Relaxed structures from a DFT study of Bi on Ga's site in Ga2O3 (R-3c)

They can include metastable forms and reference structures, such as a clean host or a free molecule. Learned potentials proposed many of the starting structures, and made any amorphous part.

A periodic cell (BiGa31O48, charge +2), relaxed in r2SCAN:
80
Lattice="-4.9855 -8.6352 0 -9.971 0 0 -4.9855 -2.8784 -8.9624" pbc="T T T"
Ga -14.954 -8.636 -8.673
Ga -10.005 -8.561 -8.725
Ga -7.523 -4.39 -8.726
Ga -12.377 -4.323 -8.726
O -8.944 -9.948 -7.856
O -9.213 -7.052 -7.859
O -11.469 -5.765 -7.861
O -14.105 -4.547 -7.854
O -9.224 -4.454 -7.86
O -6.856 -2.776 -7.856
O -13.989 -10.08 -7.847
O -16.686 -8.75 -7.846
O -11.705 -8.793 -7.833
O -14.189 -7.077 -7.846
O -6.47 -5.746 -7.836
O -11.728 -2.733 -7.834
Ga -12.441 -7.19 -7.025
Ga -7.492 -7.182 -7.023
Ga -9.973 -2.902 -7.024
Bi -4.986 -2.881 -7.009
Ga -17.338 -10.006 -6.404
Ga -12.578 -10.017 -6.403
Ga -14.947 -5.888 -6.404
Ga -9.969 -5.759 -6.431
O -15.662 -10.207 -5.591
O -10.795 -10.198 -5.558
O -13.245 -8.468 -5.591
O -8.241 -8.51 -5.604
O -15.958 -7.24 -5.59
O -10.951 -7.2 -5.612
O -13.214 -5.882 -5.605
O -8.229 -5.889 -5.611
O -5.713 -4.259 -5.56
O -10.727 -4.19 -5.611
O -8.451 -2.888 -5.603
O -13.4 -2.822 -5.559
Ga -9.961 -8.6 -4.758
Ga -12.435 -4.343 -4.759
Ga -7.509 -4.331 -4.757
Ga -14.956 -8.638 -4.734
Ga -12.462 -7.194 -4.182
Ga -7.479 -7.197 -4.181
Ga -9.966 -2.883 -4.182
Ga -4.982 -2.877 -4.038
O -11.483 -8.636 -3.366
O -6.494 -8.633 -3.35
O -14.197 -7.327 -3.35
O -9.209 -7.321 -3.362
O -11.704 -5.632 -3.362
O -6.719 -5.628 -3.364
O -8.992 -4.318 -3.362
O -3.992 -4.33 -3.366
O -11.703 -3.006 -3.365
O -6.734 -3.01 -3.364
O -4.222 -1.293 -3.364
O -9.217 -1.31 -3.35
Ga -9.968 -5.757 -2.547
Ga -4.985 -5.77 -2.548
Ga -7.486 -1.43 -2.547
Ga -2.477 -1.436 -2.548
Ga -9.96 -8.63 -1.954
Ga -12.458 -4.333 -1.954
Ga -7.488 -4.313 -1.954
Ga -14.954 -8.637 -1.947
O -13.226 -8.756 -1.086
O -8.228 -8.776 -1.131
O -10.706 -7.07 -1.128
O -5.745 -7.084 -1.086
O -13.45 -5.757 -1.129
O -8.466 -5.742 -1.127
O -10.732 -4.466 -1.128
O -5.744 -4.44 -1.147
O -3.254 -2.763 -1.148
O -8.228 -2.744 -1.13
O -10.936 -1.438 -1.087
O -5.952 -1.442 -1.146
Ga -12.424 -7.174 -0.341
Ga -7.515 -7.178 -0.341
Ga -9.967 -2.922 -0.339
Ga -4.983 -2.881 -0.308

A periodic cell (BiGa31O48), relaxed in r2SCAN:
80
Lattice="-4.9855 -8.6352 0 -9.971 0 0 -4.9855 -2.8784 -8.9624" pbc="T T T"
Ga -14.955 -8.634 -8.686
Ga -9.985 -8.544 -8.711
Ga -12.377 -4.351 -8.709
Ga -7.552 -4.375 -8.711
O -8.806 -9.733 -7.861
O -9.189 -7.012 -7.869
O -11.451 -5.807 -7.87
O -13.999 -4.776 -7.862
O -9.273 -4.449 -7.869
O -7.109 -2.759 -7.861
O -14.055 -10.04 -7.826
O -11.7 -8.789 -7.844
O -16.623 -8.709 -7.826
O -14.189 -7.151 -7.827
O -6.478 -5.738 -7.845
O -11.734 -2.739 -7.844
Bi -4.985 -2.877 -7.308
Ga -12.455 -7.209 -7.025
Ga -7.471 -7.182 -7.026
Ga -9.985 -2.878 -7.025
Ga -12.545 -10.06 -6.408
Ga -17.393 -10.012 -6.407
Ga -14.93 -5.834 -6.408
Ga -9.971 -5.758 -6.443
O -15.698 -10.202 -5.578
O -10.802 -10.177 -5.559
O -13.23 -8.499 -5.577
O -8.224 -8.478 -5.576
O -15.939 -7.209 -5.577
O -10.946 -7.201 -5.614
O -13.199 -5.912 -5.577
O -8.232 -5.881 -5.616
O -5.728 -4.269 -5.558
O -10.735 -4.193 -5.616
O -8.489 -2.885 -5.575
O -13.381 -2.825 -5.555
Ga -14.957 -8.636 -4.754
Ga -9.977 -8.631 -4.789
Ga -12.457 -4.315 -4.79
Ga -7.478 -4.327 -4.789
Ga -12.462 -7.188 -4.184
Ga -7.486 -7.197 -4.185
Ga -9.964 -2.886 -4.184
Ga -4.984 -2.877 -4.227
O -9.228 -7.317 -3.377
O -11.695 -5.618 -3.377
O -8.987 -4.334 -3.377
O -3.993 -4.303 -3.387
O -6.713 -3.023 -3.386
O -4.248 -1.305 -3.385
O -11.509 -8.629 -3.346
O -6.494 -8.631 -3.346
O -14.199 -7.329 -3.345
O -6.717 -5.65 -3.346
O -11.687 -2.991 -3.345
O -9.222 -1.307 -3.344
Ga -9.97 -5.757 -2.55
Ga -4.963 -5.746 -2.562
Ga -7.482 -1.464 -2.561
Ga -2.511 -1.426 -2.562
Ga -9.992 -8.628 -1.981
Ga -12.447 -4.304 -1.982
Ga -7.473 -4.34 -1.98
Ga -14.957 -8.636 -1.946
O -8.266 -8.775 -1.188
O -13.435 -5.726 -1.187
O -8.213 -2.776 -1.188
O -13.245 -8.756 -1.055
O -10.733 -7.062 -1.139
O -5.739 -7.096 -1.056
O -8.46 -5.766 -1.14
O -10.719 -4.448 -1.141
O -5.734 -4.447 -1.15
O -3.255 -2.748 -1.15
O -10.932 -1.424 -1.057
O -5.967 -1.446 -1.148
Ga -7.537 -7.213 -0.309
Ga -12.447 -7.137 -0.309
Ga -9.93 -2.922 -0.31
Ga -4.985 -2.878 -0.319

A periodic cell (BiGa31O48, charge +1, atomic moments summing to 0.9 μB), relaxed in r2SCAN:
80
Lattice="-4.9855 -8.6352 0 -9.971 0 0 -4.9855 -2.8784 -8.9624" pbc="T T T"
Ga -14.955 -8.634 -8.683
Ga -9.996 -8.548 -8.725
Ga -7.541 -4.386 -8.727
Ga -12.374 -4.337 -8.724
O -8.861 -9.824 -7.864
O -9.2 -7.031 -7.868
O -11.461 -5.786 -7.87
O -14.046 -4.679 -7.863
O -9.25 -4.45 -7.868
O -7.005 -2.763 -7.864
O -14.023 -10.059 -7.84
O -11.701 -8.79 -7.842
O -16.655 -8.73 -7.838
O -14.189 -7.113 -7.839
O -6.476 -5.74 -7.842
O -11.732 -2.738 -7.841
Bi -4.987 -2.877 -7.173
Ga -12.449 -7.201 -7.027
Ga -7.481 -7.18 -7.026
Ga -9.982 -2.889 -7.027
Ga -17.367 -10.011 -6.404
Ga -12.561 -10.037 -6.405
Ga -14.94 -5.858 -6.405
Ga -9.971 -5.758 -6.44
O -15.681 -10.203 -5.587
O -10.801 -10.188 -5.563
O -13.24 -8.484 -5.587
O -8.234 -8.493 -5.594
O -15.948 -7.224 -5.586
O -10.95 -7.2 -5.618
O -13.206 -5.898 -5.595
O -8.231 -5.884 -5.618
O -5.72 -4.262 -5.564
O -10.733 -4.191 -5.619
O -8.473 -2.886 -5.593
O -13.393 -2.823 -5.562
Ga -9.974 -8.619 -4.781
Ga -12.45 -4.325 -4.782
Ga -7.49 -4.328 -4.78
Ga -14.957 -8.636 -4.745
Ga -12.463 -7.189 -4.188
Ga -7.485 -7.197 -4.188
Ga -9.965 -2.885 -4.187
Ga -4.986 -2.877 -4.153
O -11.5 -8.631 -3.358
O -6.495 -8.631 -3.35
O -9.222 -7.32 -3.376
O -11.701 -5.622 -3.376
O -6.719 -5.641 -3.357
O -8.989 -4.327 -3.376
O -3.993 -4.313 -3.383
O -11.694 -2.997 -3.358
O -6.723 -3.018 -3.381
O -4.238 -1.3 -3.381
O -14.198 -7.327 -3.349
O -9.221 -1.308 -3.349
Ga -9.97 -5.757 -2.554
Ga -4.973 -5.755 -2.561
Ga -7.484 -1.45 -2.56
Ga -2.498 -1.43 -2.562
Ga -14.957 -8.636 -1.95
Ga -9.979 -8.628 -1.975
Ga -12.453 -4.316 -1.975
Ga -7.48 -4.328 -1.974
O -8.25 -8.774 -1.166
O -13.441 -5.74 -1.165
O -5.739 -4.442 -1.153
O -8.221 -2.761 -1.165
O -3.256 -2.755 -1.154
O -5.961 -1.444 -1.152
O -13.238 -8.756 -1.07
O -10.721 -7.065 -1.138
O -5.741 -7.09 -1.069
O -8.464 -5.753 -1.138
O -10.726 -4.456 -1.138
O -10.935 -1.429 -1.071
Ga -12.436 -7.156 -0.329
Ga -7.527 -7.194 -0.33
Ga -9.949 -2.922 -0.328
Ga -4.985 -2.879 -0.318

A periodic cell (BiGa75O114, charge +2), relaxed in r2SCAN:
190
Lattice="7.4783 10.0743 4.4812 12.4638 -1.4392 -4.4812 -4.9855 11.5135 -4.4812" pbc="T T T"
O 8.328 8.409 -7.857
O 5.611 10.171 -7.857
O 8.495 11.643 -7.857
Bi 7.478 10.074 -7.013
Ga 7.486 7.061 -6.404
Ga 4.865 11.574 -6.404
Ga 10.084 11.588 -6.404
O 9.209 4.456 -5.602
O 6.482 5.712 -5.584
O 11.478 5.773 -5.604
O 4.235 7.063 -5.604
O 9.215 7.075 -5.599
O 6.748 8.695 -5.551
O 1.753 8.761 -5.604
O 11.707 8.771 -5.604
O 4.013 10.07 -5.599
O 9.036 10.132 -5.55
O 1.748 11.384 -5.602
O 6.649 11.395 -5.55
O 11.754 11.393 -5.584
O 4.199 13.118 -5.584
O 9.207 13.078 -5.599
O 6.492 14.388 -5.604
O 11.478 14.382 -5.602
O 9.204 15.689 -5.604
Ga 7.482 4.292 -4.752
Ga 12.466 4.35 -4.783
Ga 0.027 8.617 -4.783
Ga 2.469 12.963 -4.752
Ga 12.484 12.968 -4.752
Ga 9.942 17.256 -4.782
Ga 4.944 8.62 -4.739
Ga 10.004 8.607 -4.739
Ga 7.486 12.996 -4.739
Ga 12.418 1.523 -4.247
Ga 4.979 5.745 -4.174
Ga 9.966 5.747 -4.181
Ga -2.397 10.072 -4.247
Ga 2.487 10.084 -4.181
Ga 12.477 10.075 -4.174
Ga 4.978 14.403 -4.174
Ga 9.982 14.392 -4.182
Ga 12.414 18.627 -4.247
Ga 7.479 10.075 -4
O 8.445 -0.003 -3.361
O 8.233 2.999 -3.353
O 13.213 3.023 -3.368
O 10.95 4.313 -3.367
O 3.247 5.631 -3.357
O 8.232 5.623 -3.358
O 13.216 5.631 -3.363
O 0.761 7.328 -3.363
O 5.742 7.328 -3.362
O 10.722 7.319 -3.354
O -1.496 8.634 -3.368
O 3.47 8.643 -3.354
O 13.442 8.632 -3.357
O 0.753 9.948 -3.367
O 10.725 9.944 -3.362
O 3.246 11.647 -3.358
O 0.974 12.959 -3.353
O 5.968 12.952 -3.362
O 10.956 12.953 -3.358
O -1.733 14.276 -3.361
O 8.242 14.262 -3.354
O 13.229 14.265 -3.353
O 5.745 15.96 -3.357
O 10.732 15.962 -3.367
O 15.723 15.951 -3.361
O 8.458 17.265 -3.363
O 10.717 18.566 -3.367
O 10.719 1.285 -3.345
O 5.967 4.315 -3.349
O 8.466 8.62 -3.347
O 5.725 9.946 -3.347
O 13.221 11.645 -3.349
O -1.754 11.663 -3.345
O 8.244 11.658 -3.347
O 3.246 14.263 -3.348
O 13.47 17.275 -3.346
Ga 4.983 2.884 -2.532
Ga 9.969 2.892 -2.532
Ga 14.945 2.901 -2.541
Ga -2.468 7.195 -2.541
Ga 2.491 7.197 -2.53
Ga 7.472 7.175 -2.516
Ga 12.463 7.194 -2.53
Ga 0.013 11.509 -2.532
Ga 4.97 11.529 -2.516
Ga 9.992 11.519 -2.516
Ga 14.953 11.509 -2.532
Ga 2.498 15.831 -2.532
Ga 7.48 15.832 -2.53
Ga 12.453 15.822 -2.532
Ga 9.957 20.128 -2.541
Ga 5.002 0.001 -1.959
Ga 2.494 4.328 -1.95
Ga 12.452 4.322 -1.95
Ga 0.01 8.643 -1.95
Ga 14.947 8.631 -1.95
Ga 17.44 12.966 -1.959
Ga -0.007 17.255 -1.959
Ga 9.973 17.258 -1.95
Ga 7.477 4.315 -1.932
Ga 4.98 8.633 -1.919
Ga 9.975 8.631 -1.919
Ga 2.491 12.956 -1.933
Ga 7.48 12.959 -1.919
Ga 12.467 12.953 -1.933
Ga 4.993 17.264 -1.95
O 4.249 1.567 -1.12
O 1.504 2.886 -1.129
O 6.492 2.883 -1.111
O -0.763 4.209 -1.132
O 4.223 4.187 -1.114
O 9.216 4.193 -1.117
O 1.735 5.892 -1.122
O 6.719 5.887 -1.115
O 11.704 5.886 -1.122
O 16.678 5.871 -1.132
O 4.003 7.195 -1.117
O 8.986 7.196 -1.112
O 13.972 7.192 -1.122
O 1.738 8.509 -1.122
O 6.723 8.509 -1.119
O 11.709 8.504 -1.117
O 16.69 8.494 -1.129
O 4.232 10.208 -1.112
O 9.211 10.203 -1.119
O 14.204 10.199 -1.114
O 1.516 11.511 -1.117
O 6.5 11.511 -1.119
O 11.485 11.51 -1.115
O 16.461 11.531 -1.12
O 4.231 12.826 -1.115
O 9.217 12.819 -1.112
O 14.199 12.816 -1.111
O 1.744 14.524 -1.111
O 6.722 14.523 -1.117
O 11.703 14.52 -1.117
O 4.007 15.837 -1.114
O 8.993 15.828 -1.122
O 1.725 17.125 -1.12
O 6.728 17.139 -1.122
O 4.24 18.842 -1.129
O 6.519 20.144 -1.132
Ga 2.527 1.464 -0.341
Ga 4.98 5.757 -0.298
Ga 9.971 5.758 -0.292
Ga 2.493 10.074 -0.293
Ga 7.478 10.074 -0.29
Ga 12.467 10.07 -0.298
Ga 17.41 10.091 -0.341
Ga 4.988 14.397 -0.298
Ga 9.97 14.391 -0.292
Ga 2.497 18.667 -0.341
Ga 4.998 2.895 0.297
Ga 2.488 7.199 0.294
Ga 7.478 7.19 0.301
Ga 12.464 7.19 0.294
Ga 4.981 11.517 0.301
Ga 9.976 11.516 0.301
Ga 14.936 11.516 0.297
Ga 2.501 15.812 0.297
Ga 7.483 15.834 0.294
O 5.745 4.455 1.124
O 3.472 5.761 1.118
O 8.46 5.758 1.127
O 5.744 7.07 1.127
O 10.729 7.063 1.117
O 3.244 8.765 1.117
O 8.231 8.766 1.129
O 13.217 8.761 1.118
O 5.968 10.077 1.129
O 10.948 10.075 1.127
O 3.249 11.383 1.127
O 8.235 11.381 1.129
O 13.211 11.384 1.124
O 5.743 13.079 1.127
O 10.726 13.083 1.128
O 3.478 14.385 1.124
O 8.461 14.396 1.117
O 5.746 15.701 1.118
Ga 4.979 8.637 1.92
Ga 9.973 8.629 1.92
Ga 7.482 12.958 1.92
Ga 7.478 10.074 2.521
O 6.511 8.637 3.394
O 9.207 9.956 3.394
O 6.716 11.63 3.394

A periodic cell (BiGa75O114), relaxed in r2SCAN:
190
Lattice="7.4783 10.0743 4.4812 12.4638 -1.4392 -4.4812 -4.9855 11.5135 -4.4812" pbc="T T T"
O 8.424 8.173 -7.857
O 5.358 10.202 -7.857
O 8.649 11.843 -7.857
Bi 7.477 10.073 -7.296
Ga 7.498 7.112 -6.398
Ga 4.902 11.534 -6.398
Ga 10.031 11.572 -6.398
O 9.222 4.428 -5.589
O 6.488 5.726 -5.585
O 11.486 5.759 -5.608
O 9.232 7.041 -5.573
O 4.227 7.061 -5.602
O 1.736 8.758 -5.608
O 11.711 8.765 -5.602
O 3.973 10.069 -5.572
O 1.716 11.383 -5.589
O 11.737 11.39 -5.585
O 4.207 13.103 -5.585
O 9.226 13.109 -5.573
O 6.494 14.394 -5.602
O 11.492 14.407 -5.589
O 9.209 15.702 -5.608
O 6.732 8.687 -5.543
O 9.049 10.121 -5.543
O 6.649 11.411 -5.542
Ga 7.486 4.305 -4.765
Ga 12.47 4.35 -4.782
Ga 0.024 8.61 -4.781
Ga 4.977 8.622 -4.762
Ga 9.983 8.633 -4.762
Ga 2.477 12.948 -4.765
Ga 7.471 12.963 -4.762
Ga 12.467 12.965 -4.765
Ga 9.937 17.258 -4.781
Ga 12.442 1.534 -4.22
Ga 4.985 5.748 -4.181
Ga 9.969 5.752 -4.181
Ga -2.4 10.042 -4.22
Ga 2.489 10.075 -4.181
Ga 7.477 10.073 -4.196
Ga 12.469 10.078 -4.181
Ga 4.978 14.393 -4.182
Ga 9.974 14.391 -4.182
Ga 12.388 18.642 -4.221
O 8.229 3.016 -3.355
O 13.228 3.069 -3.371
O 5.965 4.313 -3.355
O 10.948 4.316 -3.363
O 3.25 5.63 -3.364
O 8.23 5.63 -3.355
O 13.217 5.647 -3.369
O 0.774 7.316 -3.368
O 10.724 7.325 -3.357
O -1.464 8.594 -3.371
O 3.473 8.635 -3.357
O 8.463 8.64 -3.353
O 13.439 8.633 -3.364
O 0.756 9.945 -3.362
O 5.744 9.936 -3.353
O 3.253 11.643 -3.355
O 8.225 11.643 -3.353
O 13.222 11.644 -3.355
O 10.949 12.947 -3.355
O 0.99 12.951 -3.355
O 3.245 14.262 -3.355
O 8.234 14.259 -3.357
O 13.213 14.252 -3.355
O 5.743 15.956 -3.364
O 10.727 15.958 -3.363
O 8.441 17.256 -3.369
O 10.667 18.556 -3.371
O 8.359 0.062 -3.331
O 10.726 1.298 -3.348
O 5.733 7.313 -3.342
O 10.74 9.942 -3.342
O -1.746 11.647 -3.348
O 5.959 12.964 -3.342
O -1.633 14.315 -3.331
O 15.705 15.842 -3.33
O 13.452 17.274 -3.348
Ga 4.973 2.888 -2.529
Ga 9.968 2.88 -2.534
Ga 14.966 2.891 -2.544
Ga -2.488 7.179 -2.543
Ga 2.499 7.198 -2.535
Ga 7.478 7.2 -2.534
Ga 12.455 7.199 -2.535
Ga 0.003 11.513 -2.533
Ga 4.989 11.509 -2.534
Ga 9.965 11.51 -2.534
Ga 14.951 11.497 -2.529
Ga 2.507 15.834 -2.529
Ga 7.477 15.821 -2.535
Ga 12.461 15.827 -2.534
Ga 9.953 20.15 -2.544
Ga 2.503 4.339 -1.962
Ga 12.458 4.321 -1.953
Ga 0.005 8.635 -1.952
Ga 14.929 8.632 -1.963
Ga 4.999 17.247 -1.962
Ga 9.968 17.263 -1.952
Ga 4.978 0.007 -1.949
Ga 7.476 4.324 -1.942
Ga 4.989 8.635 -1.941
Ga 9.966 8.637 -1.94
Ga 2.498 12.948 -1.942
Ga 7.477 12.946 -1.94
Ga 12.457 12.947 -1.942
Ga 17.444 12.942 -1.949
Ga 0.009 17.27 -1.949
O 1.518 2.912 -1.176
O 16.658 8.492 -1.176
O 4.255 18.814 -1.176
O 4.232 1.576 -1.117
O 6.498 2.881 -1.115
O -0.753 4.202 -1.127
O 4.235 4.201 -1.127
O 9.213 4.19 -1.122
O 1.742 5.899 -1.125
O 6.721 5.892 -1.116
O 11.701 5.882 -1.129
O 16.676 5.88 -1.127
O 4.007 7.201 -1.117
O 8.987 7.199 -1.116
O 13.959 7.193 -1.126
O 1.736 8.51 -1.128
O 6.723 8.506 -1.112
O 11.699 8.503 -1.117
O 4.234 10.202 -1.117
O 9.211 10.203 -1.112
O 14.183 10.201 -1.128
O 1.514 11.511 -1.122
O 6.497 11.51 -1.112
O 11.476 11.509 -1.115
O 16.458 11.511 -1.117
O 4.234 12.818 -1.116
O 9.211 12.817 -1.116
O 14.195 12.821 -1.115
O 1.739 14.517 -1.115
O 6.726 14.514 -1.117
O 11.704 14.518 -1.122
O 4.013 15.817 -1.127
O 8.994 15.826 -1.129
O 1.741 17.131 -1.117
O 6.73 17.127 -1.125
O 6.508 20.136 -1.126
Ga 2.513 1.499 -0.301
Ga 4.985 5.767 -0.295
Ga 9.969 5.757 -0.302
Ga 2.494 10.073 -0.302
Ga 7.477 10.073 -0.293
Ga 12.452 10.068 -0.296
Ga 17.385 10.061 -0.302
Ga 4.994 14.385 -0.296
Ga 9.969 14.389 -0.302
Ga 2.534 18.659 -0.302
Ga 5.03 2.901 0.297
Ga 2.49 7.198 0.291
Ga 7.478 7.193 0.297
Ga 12.46 7.191 0.291
Ga 4.983 11.512 0.297
Ga 9.971 11.514 0.297
Ga 14.912 11.539 0.297
Ga 2.49 15.779 0.297
Ga 7.481 15.83 0.291
O 5.766 4.473 1.119
O 3.483 5.769 1.119
O 8.462 5.752 1.111
O 5.747 7.085 1.137
O 10.732 7.058 1.102
O 3.239 8.762 1.102
O 8.228 8.767 1.132
O 13.202 8.766 1.119
O 5.97 10.076 1.131
O 10.93 10.068 1.137
O 3.243 11.381 1.111
O 8.233 11.377 1.132
O 13.183 11.392 1.119
O 5.755 13.066 1.137
O 10.727 13.086 1.111
O 3.483 14.355 1.119
O 8.46 14.399 1.102
O 5.747 15.684 1.119
Ga 4.968 8.649 1.934
Ga 9.965 8.611 1.934
Ga 7.499 12.959 1.934
Ga 7.477 10.073 2.534
O 6.517 8.646 3.43
O 9.193 9.955 3.43
O 6.721 11.617 3.43

A periodic cell (BiGa75O114, charge +1, atomic moments summing to 0.9 μB), relaxed in r2SCAN:
190
Lattice="7.4783 10.0743 4.4812 12.4638 -1.4392 -4.4812 -4.9855 11.5135 -4.4812" pbc="T T T"
O 8.383 8.271 -7.853
O 5.464 10.191 -7.853
O 8.587 11.759 -7.853
Bi 7.478 10.073 -7.157
Ga 7.489 7.087 -6.39
Ga 4.886 11.556 -6.39
Ga 10.058 11.576 -6.39
O 9.215 4.442 -5.589
O 6.484 5.717 -5.582
O 11.482 5.766 -5.601
O 4.231 7.062 -5.598
O 9.224 7.057 -5.58
O 1.745 8.759 -5.601
O 11.709 8.767 -5.598
O 3.993 10.069 -5.58
O 1.732 11.385 -5.589
O 11.748 11.391 -5.581
O 4.201 13.113 -5.582
O 9.217 13.094 -5.58
O 6.493 14.391 -5.598
O 11.486 14.394 -5.589
O 9.206 15.695 -5.601
O 6.741 8.693 -5.54
O 9.041 10.125 -5.54
O 6.651 11.401 -5.54
Ga 7.482 4.298 -4.752
Ga 12.47 4.354 -4.777
Ga 0.028 8.61 -4.777
Ga 2.473 12.958 -4.752
Ga 12.478 12.966 -4.752
Ga 9.935 17.257 -4.777
Ga 4.965 8.621 -4.745
Ga 9.992 8.623 -4.745
Ga 7.477 12.976 -4.745
Ga 12.431 1.534 -4.233
Ga 4.981 5.747 -4.173
Ga 9.967 5.752 -4.174
Ga -2.394 10.053 -4.233
Ga 2.491 10.079 -4.175
Ga 12.473 10.075 -4.173
Ga 4.979 14.399 -4.173
Ga 9.976 14.39 -4.175
Ga 12.396 18.633 -4.233
Ga 7.478 10.074 -4.105
O 13.223 3.047 -3.365
O 10.95 4.316 -3.361
O 3.249 5.629 -3.355
O 8.231 5.627 -3.35
O 13.217 5.641 -3.36
O 0.769 7.319 -3.36
O -1.48 8.611 -3.365
O 13.441 8.633 -3.355
O 0.755 9.946 -3.361
O 3.25 11.645 -3.351
O 10.953 12.949 -3.351
O 5.744 15.959 -3.355
O 10.728 15.96 -3.361
O 8.447 17.26 -3.36
O 10.69 18.562 -3.365
O 8.403 0.03 -3.339
O 10.725 1.292 -3.341
O 8.231 3.007 -3.349
O 5.965 4.314 -3.347
O 5.737 7.319 -3.346
O 10.724 7.324 -3.35
O 3.473 8.638 -3.35
O 8.463 8.632 -3.344
O 5.737 9.941 -3.344
O 10.733 9.944 -3.346
O 8.234 11.648 -3.344
O 13.222 11.644 -3.347
O -1.751 11.652 -3.341
O 0.981 12.955 -3.349
O 5.962 12.958 -3.346
O -1.683 14.294 -3.339
O 3.246 14.263 -3.347
O 8.237 14.26 -3.35
O 13.222 14.259 -3.349
O 15.713 15.897 -3.339
O 13.459 17.276 -3.341
Ga 4.978 2.888 -2.524
Ga 9.969 2.888 -2.529
Ga 14.957 2.896 -2.535
Ga -2.478 7.185 -2.534
Ga 2.497 7.197 -2.526
Ga 7.475 7.188 -2.518
Ga 12.46 7.198 -2.526
Ga 0.009 11.509 -2.529
Ga 4.981 11.518 -2.519
Ga 9.978 11.514 -2.518
Ga 14.951 11.502 -2.524
Ga 2.504 15.832 -2.525
Ga 7.477 15.826 -2.526
Ga 12.455 15.824 -2.529
Ga 9.954 20.139 -2.535
Ga 2.5 4.332 -1.952
Ga 14.939 8.633 -1.952
Ga 4.995 17.255 -1.952
Ga 4.992 0.004 -1.947
Ga 7.477 4.32 -1.932
Ga 12.456 4.322 -1.946
Ga 0.008 8.638 -1.946
Ga 4.986 8.634 -1.926
Ga 9.97 8.635 -1.926
Ga 12.461 12.95 -1.932
Ga 2.495 12.951 -1.932
Ga 7.477 12.951 -1.926
Ga 17.441 12.955 -1.947
Ga 0 17.262 -1.947
Ga 9.97 17.26 -1.946
O 4.242 1.572 -1.112
O 1.512 2.901 -1.148
O 6.495 2.884 -1.107
O -0.757 4.209 -1.125
O 4.231 4.195 -1.115
O 9.215 4.192 -1.115
O 1.74 5.896 -1.119
O 6.721 5.89 -1.109
O 11.703 5.885 -1.121
O 16.674 5.875 -1.125
O 4.007 7.199 -1.111
O 8.986 7.198 -1.109
O 13.965 7.194 -1.119
O 1.738 8.509 -1.121
O 6.723 8.507 -1.108
O 11.703 8.505 -1.111
O 16.672 8.494 -1.148
O 4.233 10.205 -1.109
O 9.212 10.203 -1.108
O 14.193 10.201 -1.115
O 1.516 11.51 -1.115
O 6.498 11.511 -1.108
O 11.48 11.51 -1.109
O 16.458 11.522 -1.112
O 4.233 12.821 -1.109
O 9.214 12.818 -1.109
O 14.196 12.817 -1.108
O 1.743 14.52 -1.108
O 6.724 14.517 -1.111
O 11.702 14.519 -1.115
O 4.01 15.825 -1.115
O 8.993 15.827 -1.121
O 1.733 17.127 -1.112
O 6.728 17.131 -1.119
O 4.249 18.826 -1.148
O 6.516 20.137 -1.125
Ga 2.52 1.48 -0.315
Ga 4.983 5.762 -0.289
Ga 9.97 5.759 -0.292
Ga 2.495 10.073 -0.292
Ga 7.478 10.074 -0.287
Ga 12.459 10.069 -0.289
Ga 17.399 10.076 -0.315
Ga 4.991 14.39 -0.289
Ga 9.968 14.39 -0.292
Ga 2.515 18.665 -0.315
Ga 5.013 2.9 0.303
Ga 2.49 7.198 0.297
Ga 7.478 7.192 0.303
Ga 12.462 7.192 0.297
Ga 4.981 11.514 0.303
Ga 9.973 11.515 0.304
Ga 14.923 11.526 0.303
Ga 2.498 15.795 0.303
Ga 7.481 15.831 0.297
O 5.756 4.464 1.129
O 3.478 5.766 1.126
O 8.461 5.754 1.124
O 5.746 7.078 1.14
O 10.731 7.06 1.115
O 3.241 8.764 1.115
O 8.229 8.766 1.137
O 13.208 8.764 1.126
O 5.969 10.077 1.137
O 10.938 10.072 1.14
O 3.246 11.382 1.124
O 8.235 11.379 1.137
O 13.197 11.388 1.129
O 5.749 13.071 1.14
O 10.727 13.085 1.124
O 3.48 14.37 1.129
O 8.462 14.398 1.115
O 5.747 15.691 1.126
Ga 4.973 8.643 1.93
Ga 9.969 8.62 1.93
Ga 7.491 12.959 1.93
Ga 7.478 10.074 2.531
O 6.514 8.644 3.419
O 9.199 9.954 3.419
O 6.721 11.623 3.42
